Relaxed structures: NiPtCu6

In NiPtCu6, every Cu atom was replaced by Co, Ru or Ir. Each began in the structure of NiPtCu6, and the atoms and the lattice relaxed within its symmetry.

NiPtCu6 (P4/nmm), relaxed in r2SCAN (VASP):
{"group": "P4/nmm", "origin": 2, "cell": {"a": 3.675, "c": 14.052}, "sites": [["Cu", "2a", 0.25, 0.75, 0], ["Cu", "2b", 0.25, 0.75, 0.5], ["Cu", "2c", 0.25, 0.25, 0.6305], ["Cu", "2c", 0.25, 0.25, 0.8814], ["Cu", "4f", 0.25, 0.75, 0.238], ["Ni", "2c", 0.25, 0.25, 0.1185], ["Pt", "2c", 0.25, 0.25, 0.3686]]}

NiPtCu6 (P4/nmm), relaxed in PBEsol (VASP):
{"group": "P4/nmm", "origin": 2, "cell": {"a": 3.655, "c": 14.023}, "sites": [["Cu", "2a", 0.25, 0.75, 0], ["Cu", "2b", 0.25, 0.75, 0.5], ["Cu", "2c", 0.25, 0.25, 0.6301], ["Cu", "2c", 0.25, 0.25, 0.881], ["Cu", "4f", 0.25, 0.75, 0.2387], ["Ni", "2c", 0.25, 0.25, 0.1189], ["Pt", "2c", 0.25, 0.25, 0.369]]}

NiPtCu6 (P4/nmm), relaxed in SG4 (VASP):
{"group": "P4/nmm", "origin": 2, "cell": {"a": 3.656, "c": 14.036}, "sites": [["Cu", "2a", 0.25, 0.75, 0], ["Cu", "2b", 0.25, 0.75, 0.5], ["Cu", "2c", 0.25, 0.25, 0.63], ["Cu", "2c", 0.25, 0.25, 0.8809], ["Cu", "4f", 0.25, 0.75, 0.239], ["Ni", "2c", 0.25, 0.25, 0.1191], ["Pt", "2c", 0.25, 0.25, 0.3691]]}

NiPtCo6 (P4/nmm), spin-polarized, relaxed in PBEsol (VASP):
{"group": "P4/nmm", "origin": 2, "cell": {"a": 3.547, "c": 14.048}, "sites": [["Co", "2a", 0.25, 0.75, 0], ["Co", "2b", 0.25, 0.75, 0.5], ["Co", "2c", 0.25, 0.25, 0.6298], ["Co", "2c", 0.25, 0.25, 0.8809], ["Co", "4f", 0.25, 0.75, 0.2389], ["Ni", "2c", 0.25, 0.25, 0.1194], ["Pt", "2c", 0.25, 0.25, 0.3694]]}

NiPtRu6 (P4/nmm), relaxed in PBEsol (VASP):
{"group": "P4/nmm", "origin": 2, "cell": {"a": 3.749, "c": 15.049}, "sites": [["Ni", "2c", 0.25, 0.25, 0.1252], ["Pt", "2c", 0.25, 0.25, 0.3689], ["Ru", "2a", 0.25, 0.75, 0], ["Ru", "2b", 0.25, 0.75, 0.5], ["Ru", "2c", 0.25, 0.25, 0.6246], ["Ru", "2c", 0.25, 0.25, 0.8792], ["Ru", "4f", 0.25, 0.75, 0.244]]}

NiPtRu6 (P4/nmm), relaxed in SG4 (VASP):
{"group": "P4/nmm", "origin": 2, "cell": {"a": 3.749, "c": 15.045}, "sites": [["Ni", "2c", 0.25, 0.25, 0.1252], ["Pt", "2c", 0.25, 0.25, 0.3691], ["Ru", "2a", 0.25, 0.75, 0], ["Ru", "2b", 0.25, 0.75, 0.5], ["Ru", "2c", 0.25, 0.25, 0.6247], ["Ru", "2c", 0.25, 0.25, 0.8791], ["Ru", "4f", 0.25, 0.75, 0.2442]]}

NiPtIr6 (P4/nmm), spin-polarized, relaxed in PBEsol (VASP):
{"group": "P4/nmm", "origin": 2, "cell": {"a": 3.81, "c": 15.227}, "sites": [["Ir", "2a", 0.25, 0.75, 0], ["Ir", "2b", 0.25, 0.75, 0.5], ["Ir", "2c", 0.25, 0.25, 0.6259], ["Ir", "2c", 0.25, 0.25, 0.8789], ["Ir", "4f", 0.25, 0.75, 0.244], ["Ni", "2c", 0.25, 0.25, 0.1244], ["Pt", "2c", 0.25, 0.25, 0.3709]]}

NiPtCo6 (P4/nmm), held on the lattice of NiPtCu6, spin-polarized, relaxed in r2SCAN (VASP):
{"group": "P4/nmm", "origin": 2, "cell": {"a": 3.675, "c": 14.055}, "sites": [["Co", "2a", 0.25, 0.75, 0], ["Co", "2b", 0.25, 0.75, 0.5], ["Co", "2c", 0.25, 0.25, 0.6314], ["Co", "2c", 0.25, 0.25, 0.8824], ["Co", "4f", 0.25, 0.75, 0.2372], ["Ni", "2c", 0.25, 0.25, 0.1189], ["Pt", "2c", 0.25, 0.25, 0.368]]}

NiPtCo6 (P4/nmm), held on the lattice of NiPtCu6, spin-polarized, relaxed in PBEsol (VASP):
{"group": "P4/nmm", "origin": 2, "cell": {"a": 3.655, "c": 14.023}, "sites": [["Co", "2a", 0.25, 0.75, 0], ["Co", "2b", 0.25, 0.75, 0.5], ["Co", "2c", 0.25, 0.25, 0.6295], ["Co", "2c", 0.25, 0.25, 0.881], ["Co", "4f", 0.25, 0.75, 0.2391], ["Ni", "2c", 0.25, 0.25, 0.1196], ["Pt", "2c", 0.25, 0.25, 0.3694]]}
